Relaxed structures: Hf3ZnO

In Hf3ZnO, one Zn atom in 6 was replaced by Ni or In. All runs used one cell of 30 atoms, in which the atoms and the lattice relaxed.

Hf3ZnO (Cmcm), relaxed in r2SCAN+rVV10:
{"group": "Cmcm", "cell": {"a": 3.339, "b": 11.012, "c": 8.698}, "sites": [["Hf", "4c", 0, 0.0513, 0.25], ["Hf", "8f", 0, 0.3671, 0.0455], ["O", "4a", 0, 0, 0], ["Zn", "4c", 0, 0.2507, 0.75]]}

Hf3ZnO (Cmcm), relaxed in HSE12:
{"group": "Cmcm", "cell": {"a": 3.339, "b": 11.106, "c": 8.812}, "sites": [["Hf", "4c", 0, 0.0493, 0.25], ["Hf", "8f", 0, 0.3685, 0.0424], ["O", "4a", 0, 0, 0], ["Zn", "4c", 0, 0.2501, 0.75]]}

Ni substituting for Zn in Hf3ZnO (Cmcm), 1 in 6, relaxed in r2SCAN:
{"group": "Amm2", "cell": {"a": 8.692, "b": 10.05, "c": 11.024}, "sites": [["Hf", "2a", 0, 0, 0.3812], ["Hf", "2b", 0.5, 0, 0.2804], ["Hf", "4c", 0.2045, 0, 0.7024], ["Hf", "4c", 0.2977, 0, 0.9667], ["Hf", "4d", 0, 0.1618, 0.8932], ["Hf", "4e", 0.5, 0.1661, 0.7813], ["Hf", "8f", 0.197, 0.1642, 0.1967], ["Hf", "8f", 0.2966, 0.1669, 0.4653], ["Ni", "2a", 0, 0, 0.0883], ["O", "4c", 0.2505, 0, 0.3319], ["O", "8f", 0.2491, 0.1675, 0.8337], ["Zn", "2b", 0.5, 0, 0.5841], ["Zn", "4d", 0, 0.1597, 0.5805], ["Zn", "4e", 0.5, 0.1682, 0.0855]]}

Ni substituting for Zn in Hf3ZnO (Cmcm), 1 in 6, relaxed in PBEsol:
{"group": "Amm2", "cell": {"a": 8.648, "b": 9.998, "c": 10.932}, "sites": [["Hf", "2a", 0, 0, 0.3796], ["Hf", "2b", 0.5, 0, 0.2816], ["Hf", "4c", 0.2047, 0, 0.703], ["Hf", "4c", 0.2981, 0, 0.9665], ["Hf", "4d", 0, 0.162, 0.8924], ["Hf", "4e", 0.5, 0.1667, 0.7829], ["Hf", "8f", 0.1968, 0.1644, 0.1972], ["Hf", "8f", 0.2967, 0.1668, 0.4646], ["Ni", "2a", 0, 0, 0.0875], ["O", "4c", 0.2504, 0, 0.3316], ["O", "8f", 0.2489, 0.1673, 0.8337], ["Zn", "2b", 0.5, 0, 0.5846], ["Zn", "4d", 0, 0.1592, 0.5804], ["Zn", "4e", 0.5, 0.1685, 0.0858]]}

Ni substituting for Zn in Hf3ZnO (Cmcm), 1 in 6, relaxed in r2SCAN+rVV10:
{"group": "Amm2", "cell": {"a": 8.659, "b": 10.017, "c": 10.978}, "sites": [["Hf", "2a", 0, 0, 0.3815], ["Hf", "2b", 0.5, 0, 0.2804], ["Hf", "4c", 0.2043, 0, 0.7022], ["Hf", "4c", 0.2979, 0, 0.9667], ["Hf", "4d", 0, 0.1619, 0.8932], ["Hf", "4e", 0.5, 0.1662, 0.7812], ["Hf", "8f", 0.197, 0.1642, 0.1968], ["Hf", "8f", 0.2968, 0.1669, 0.4653], ["Ni", "2a", 0, 0, 0.0883], ["O", "4c", 0.2505, 0, 0.3319], ["O", "8f", 0.249, 0.1675, 0.8337], ["Zn", "2b", 0.5, 0, 0.584], ["Zn", "4d", 0, 0.1599, 0.5806], ["Zn", "4e", 0.5, 0.1681, 0.0854]]}

Ni substituting for Zn in Hf3ZnO (Cmcm), 1 in 6, relaxed in HSE06:
{"group": "Amm2", "cell": {"a": 8.763, "b": 10.032, "c": 11.07}, "sites": [["Hf", "2a", 0, 0, 0.3803], ["Hf", "2b", 0.5, 0, 0.2829], ["Hf", "4c", 0.207, 0, 0.7035], ["Hf", "4c", 0.2954, 0, 0.965], ["Hf", "4d", 0, 0.1616, 0.8917], ["Hf", "4e", 0.5, 0.1658, 0.7828], ["Hf", "8f", 0.1987, 0.164, 0.198], ["Hf", "8f", 0.2939, 0.1673, 0.4642], ["Ni", "2a", 0, 0, 0.0893], ["O", "4c", 0.25, 0, 0.3318], ["O", "8f", 0.2489, 0.1678, 0.8334], ["Zn", "2b", 0.5, 0, 0.5827], ["Zn", "4d", 0, 0.1593, 0.5813], ["Zn", "4e", 0.5, 0.1678, 0.0851]]}

In substituting for Zn in Hf3ZnO (Cmcm), 1 in 6, relaxed in r2SCAN:
{"group": "Amm2", "cell": {"a": 8.804, "b": 10.062, "c": 11.12}, "sites": [["Hf", "2a", 0, 0, 0.3829], ["Hf", "2b", 0.5, 0, 0.2817], ["Hf", "4c", 0.2052, 0, 0.6993], ["Hf", "4c", 0.3004, 0, 0.9649], ["Hf", "4d", 0, 0.1718, 0.8775], ["Hf", "4e", 0.5, 0.1656, 0.7836], ["Hf", "8f", 0.2127, 0.1707, 0.203], ["Hf", "8f", 0.2948, 0.1653, 0.4666], ["In", "2a", 0, 0, 0.083], ["O", "4c", 0.2521, 0, 0.3336], ["O", "8f", 0.2512, 0.1649, 0.8342], ["Zn", "2b", 0.5, 0, 0.5845], ["Zn", "4d", 0, 0.168, 0.5831], ["Zn", "4e", 0.5, 0.1687, 0.0844]]}

In substituting for Zn in Hf3ZnO (Cmcm), 1 in 6, relaxed in PBEsol:
{"group": "Amm2", "cell": {"a": 8.764, "b": 10.004, "c": 11.035}, "sites": [["Hf", "2a", 0, 0, 0.3817], ["Hf", "2b", 0.5, 0, 0.2834], ["Hf", "4c", 0.2053, 0, 0.6999], ["Hf", "4c", 0.2999, 0, 0.9642], ["Hf", "4d", 0, 0.1713, 0.8758], ["Hf", "4e", 0.5, 0.1655, 0.7848], ["Hf", "8f", 0.2131, 0.1705, 0.2035], ["Hf", "8f", 0.2945, 0.1656, 0.4662], ["In", "2a", 0, 0, 0.083], ["O", "4c", 0.2518, 0, 0.3337], ["O", "8f", 0.2515, 0.1651, 0.8342], ["Zn", "2b", 0.5, 0, 0.5844], ["Zn", "4d", 0, 0.1684, 0.583], ["Zn", "4e", 0.5, 0.1684, 0.0845]]}

In substituting for Zn in Hf3ZnO (Cmcm), 1 in 6, relaxed in r2SCAN+rVV10:
{"group": "Amm2", "cell": {"a": 8.767, "b": 10.032, "c": 11.074}, "sites": [["Hf", "2a", 0, 0, 0.3832], ["Hf", "2b", 0.5, 0, 0.2816], ["Hf", "4c", 0.2049, 0, 0.6992], ["Hf", "4c", 0.3006, 0, 0.965], ["Hf", "4d", 0, 0.1717, 0.8777], ["Hf", "4e", 0.5, 0.1656, 0.7834], ["Hf", "8f", 0.2124, 0.1706, 0.2029], ["Hf", "8f", 0.295, 0.1654, 0.4666], ["In", "2a", 0, 0, 0.0831], ["O", "4c", 0.252, 0, 0.3336], ["O", "8f", 0.2513, 0.1649, 0.8342], ["Zn", "2b", 0.5, 0, 0.5844], ["Zn", "4d", 0, 0.1681, 0.5832], ["Zn", "4e", 0.5, 0.1686, 0.0844]]}

In substituting for Zn in Hf3ZnO (Cmcm), 1 in 6, relaxed in HSE06:
{"group": "Amm2", "cell": {"a": 8.879, "b": 10.036, "c": 11.171}, "sites": [["Hf", "2a", 0, 0, 0.3804], ["Hf", "2b", 0.5, 0, 0.2843], ["Hf", "4c", 0.2083, 0, 0.7008], ["Hf", "4c", 0.2971, 0, 0.9636], ["Hf", "4d", 0, 0.1714, 0.876], ["Hf", "4e", 0.5, 0.1661, 0.7857], ["Hf", "8f", 0.2142, 0.1701, 0.2038], ["Hf", "8f", 0.2924, 0.1654, 0.4654], ["In", "2a", 0, 0, 0.0832], ["O", "4c", 0.2519, 0, 0.3335], ["O", "8f", 0.2512, 0.1653, 0.8342], ["Zn", "2b", 0.5, 0, 0.5842], ["Zn", "4d", 0, 0.1673, 0.5835], ["Zn", "4e", 0.5, 0.1682, 0.0841]]}

In substituting for Zn in Hf3ZnO (Cmcm), 1 in 6, relaxed in HSE12:
{"group": "Amm2", "cell": {"a": 8.878, "b": 10.024, "c": 11.17}, "sites": [["Hf", "2a", 0, 0, 0.3805], ["Hf", "2b", 0.5, 0, 0.2842], ["Hf", "4c", 0.2086, 0, 0.7011], ["Hf", "4c", 0.2967, 0, 0.9634], ["Hf", "4d", 0, 0.1716, 0.8762], ["Hf", "4e", 0.5, 0.1662, 0.7856], ["Hf", "8f", 0.2143, 0.17, 0.2039], ["Hf", "8f", 0.2922, 0.1653, 0.4651], ["In", "2a", 0, 0, 0.0832], ["O", "4c", 0.2519, 0, 0.3334], ["O", "8f", 0.2511, 0.1653, 0.8342], ["Zn", "2b", 0.5, 0, 0.5842], ["Zn", "4d", 0, 0.1672, 0.5837], ["Zn", "4e", 0.5, 0.1682, 0.084]]}
